Relaxed structures: Ti3TaC3

In Ti3TaC3, a fraction x of the Ti atoms was replaced by Nb. Every composition used one cell of 14 atoms with 6 of these sites, and the atoms and the lattice relaxed.

Ti3TaC3 (Cmcm), relaxed in HSEsol:
{"group": "Cmcm", "cell": {"a": 8.625, "b": 8.549, "c": 4.274}, "sites": [["C", "4c", 0, 0.1271, 0.25], ["C", "8g", 0.2497, 0.1259, 0.75], ["Ta", "4c", 0, 0.378, 0.25], ["Ti", "4c", 0, 0.1171, 0.75], ["Ti", "8g", 0.2388, 0.1255, 0.25]]}

Ti5NbTa2C6 (Amm2), relaxed in PBEsol:
{"group": "Amm2", "cell": {"a": 4.328, "b": 8.709, "c": 8.555}, "sites": [["C", "2a", 0, 0, 0.1289], ["C", "2b", 0.5, 0, 0.8727], ["C", "4d", 0, 0.2471, 0.3751], ["C", "4e", 0.5, 0.25, 0.6258], ["Nb", "2a", 0, 0, 0.8798], ["Ta", "2a", 0, 0, 0.3788], ["Ta", "2b", 0.5, 0, 0.6192], ["Ti", "2b", 0.5, 0, 0.1184], ["Ti", "4d", 0, 0.2394, 0.1265], ["Ti", "4e", 0.5, 0.24, 0.8736]]}

Ti5NbTa2C6 (Amm2), relaxed in HSE06:
{"group": "Amm2", "cell": {"a": 4.343, "b": 8.73, "c": 8.566}, "sites": [["C", "2a", 0, 0, 0.1287], ["C", "2b", 0.5, 0, 0.8731], ["C", "4d", 0, 0.2475, 0.3748], ["C", "4e", 0.5, 0.2494, 0.1263], ["Nb", "2a", 0, 0, 0.8801], ["Ta", "2a", 0, 0, 0.3801], ["Ta", "2b", 0.5, 0, 0.6177], ["Ti", "2b", 0.5, 0, 0.1178], ["Ti", "4d", 0, 0.2383, 0.1269], ["Ti", "4e", 0.5, 0.2391, 0.8733]]}

Ti5NbTa2C6 (Amm2), relaxed in HSEsol:
{"group": "Amm2", "cell": {"a": 4.315, "b": 8.685, "c": 8.515}, "sites": [["C", "2a", 0, 0, 0.1287], ["C", "2b", 0.5, 0, 0.8732], ["C", "4d", 0, 0.2475, 0.3748], ["C", "4e", 0.5, 0.2492, 0.1263], ["Nb", "2a", 0, 0, 0.8797], ["Ta", "2a", 0, 0, 0.3803], ["Ta", "2b", 0.5, 0, 0.6175], ["Ti", "2b", 0.5, 0, 0.1181], ["Ti", "4d", 0, 0.2383, 0.1268], ["Ti", "4e", 0.5, 0.2392, 0.8733]]}

Ti3Nb3Ta2C6 (Pm), relaxed in PBEsol:
{"group": "Pm", "cell": {"a": 6.146, "b": 4.381, "c": 6.165, "beta": 90.32}, "sites": [["C", "1a", 0.3747, 0, 0.8749], ["C", "1a", 0.8738, 0, 0.8739], ["C", "1a", 0.8752, 0, 0.3744], ["C", "1b", 0.1282, 0.5, 0.1246], ["C", "1b", 0.1291, 0.5, 0.6282], ["C", "1b", 0.6219, 0.5, 0.121], ["Nb", "1a", 0.1172, 0, 0.6342], ["Nb", "1a", 0.631, 0, 0.1124], ["Nb", "1b", 0.8845, 0.5, 0.3675], ["Ta", "1a", 0.6204, 0, 0.6214], ["Ta", "1b", 0.3784, 0.5, 0.378], ["Ti", "1a", 0.1177, 0, 0.1183], ["Ti", "1b", 0.3643, 0.5, 0.8887], ["Ti", "1b", 0.8836, 0.5, 0.8825]]}

Ti3Nb3Ta2C6 (Pm), relaxed in HSE06:
{"group": "Pm", "cell": {"a": 6.145, "b": 4.395, "c": 6.18, "beta": 90.36}, "sites": [["C", "1a", 0.3743, 0, 0.8756], ["C", "1a", 0.8746, 0, 0.875], ["C", "1a", 0.8761, 0, 0.3737], ["C", "1b", 0.1274, 0.5, 0.1234], ["C", "1b", 0.1284, 0.5, 0.6287], ["C", "1b", 0.6222, 0.5, 0.1202], ["Nb", "1a", 0.1163, 0, 0.6348], ["Nb", "1a", 0.6317, 0, 0.1103], ["Nb", "1b", 0.8854, 0.5, 0.3673], ["Ta", "1a", 0.6192, 0, 0.6196], ["Ta", "1b", 0.3801, 0.5, 0.3798], ["Ti", "1a", 0.117, 0, 0.1181], ["Ti", "1b", 0.3634, 0.5, 0.8906], ["Ti", "1b", 0.884, 0.5, 0.8829]]}

Ti3Nb3Ta2C6 (Pm), relaxed in HSEsol:
{"group": "Pm", "cell": {"a": 6.113, "b": 4.37, "c": 6.147, "beta": 90.33}, "sites": [["C", "1a", 0.3741, 0, 0.8757], ["C", "1a", 0.8747, 0, 0.8751], ["C", "1a", 0.8761, 0, 0.3736], ["C", "1b", 0.1274, 0.5, 0.1231], ["C", "1b", 0.1285, 0.5, 0.6289], ["C", "1b", 0.6221, 0.5, 0.12], ["Nb", "1a", 0.1168, 0, 0.6345], ["Nb", "1a", 0.6313, 0, 0.1111], ["Nb", "1b", 0.8849, 0.5, 0.3675], ["Ta", "1a", 0.6196, 0, 0.6202], ["Ta", "1b", 0.3796, 0.5, 0.3793], ["Ti", "1a", 0.1171, 0, 0.118], ["Ti", "1b", 0.3637, 0.5, 0.8901], ["Ti", "1b", 0.8839, 0.5, 0.8829]]}

TiNb5Ta2C6 (Amm2), relaxed in PBEsol:
{"group": "Amm2", "cell": {"a": 4.423, "b": 8.804, "c": 8.73}, "sites": [["C", "2a", 0, 0, 0.1257], ["C", "2b", 0.5, 0, 0.8717], ["C", "4d", 0, 0.2489, 0.8749], ["C", "4e", 0.5, 0.247, 0.6247], ["Nb", "2b", 0.5, 0, 0.1211], ["Nb", "4d", 0, 0.2413, 0.1264], ["Nb", "4e", 0.5, 0.2405, 0.8735], ["Ta", "2a", 0, 0, 0.3798], ["Ta", "2b", 0.5, 0, 0.6198], ["Ti", "2a", 0, 0, 0.883]]}

TiNb5Ta2C6 (Amm2), relaxed in HSE06:
{"group": "Amm2", "cell": {"a": 4.434, "b": 8.826, "c": 8.732}, "sites": [["C", "2a", 0, 0, 0.1244], ["C", "2b", 0.5, 0, 0.8724], ["C", "4d", 0, 0.2479, 0.8749], ["C", "4e", 0.5, 0.2471, 0.6248], ["Nb", "2b", 0.5, 0, 0.1215], ["Nb", "4d", 0, 0.2396, 0.127], ["Nb", "4e", 0.5, 0.2386, 0.873], ["Ta", "2a", 0, 0, 0.3817], ["Ta", "2b", 0.5, 0, 0.617], ["Ti", "2a", 0, 0, 0.8836]]}

TiNb5Ta2C6 (Amm2), relaxed in HSEsol:
{"group": "Amm2", "cell": {"a": 4.41, "b": 8.779, "c": 8.69}, "sites": [["C", "2a", 0, 0, 0.1243], ["C", "2b", 0.5, 0, 0.8724], ["C", "4d", 0, 0.2479, 0.8749], ["C", "4e", 0.5, 0.2471, 0.6248], ["Nb", "2b", 0.5, 0, 0.1217], ["Nb", "4d", 0, 0.2401, 0.1269], ["Nb", "4e", 0.5, 0.239, 0.8731], ["Ta", "2a", 0, 0, 0.3814], ["Ta", "2b", 0.5, 0, 0.6173], ["Ti", "2a", 0, 0, 0.8835]]}

Nb3TaC3 (Cmcm), relaxed in PBEsol:
{"group": "Cmcm", "cell": {"a": 8.853, "b": 8.735, "c": 4.44}, "sites": [["C", "4c", 0, 0.1289, 0.25], ["C", "8g", 0.2479, 0.375, 0.25], ["Nb", "4c", 0, 0.1212, 0.75], ["Nb", "8g", 0.2415, 0.1263, 0.25], ["Ta", "4c", 0, 0.3814, 0.25]]}

Nb3TaC3 (Cmcm), relaxed in HSE06:
{"group": "Cmcm", "cell": {"a": 8.873, "b": 8.737, "c": 4.45}, "sites": [["C", "4c", 0, 0.1285, 0.25], ["C", "8g", 0.2482, 0.375, 0.25], ["Nb", "4c", 0, 0.121, 0.75], ["Nb", "8g", 0.2398, 0.1266, 0.25], ["Ta", "4c", 0, 0.3833, 0.25]]}

Nb3TaC3 (Cmcm), relaxed in HSEsol:
{"group": "Cmcm", "cell": {"a": 8.828, "b": 8.695, "c": 4.427}, "sites": [["C", "4c", 0, 0.1285, 0.25], ["C", "8g", 0.2482, 0.3749, 0.25], ["Nb", "4c", 0, 0.1211, 0.75], ["Nb", "8g", 0.2402, 0.1265, 0.25], ["Ta", "4c", 0, 0.383, 0.25]]}
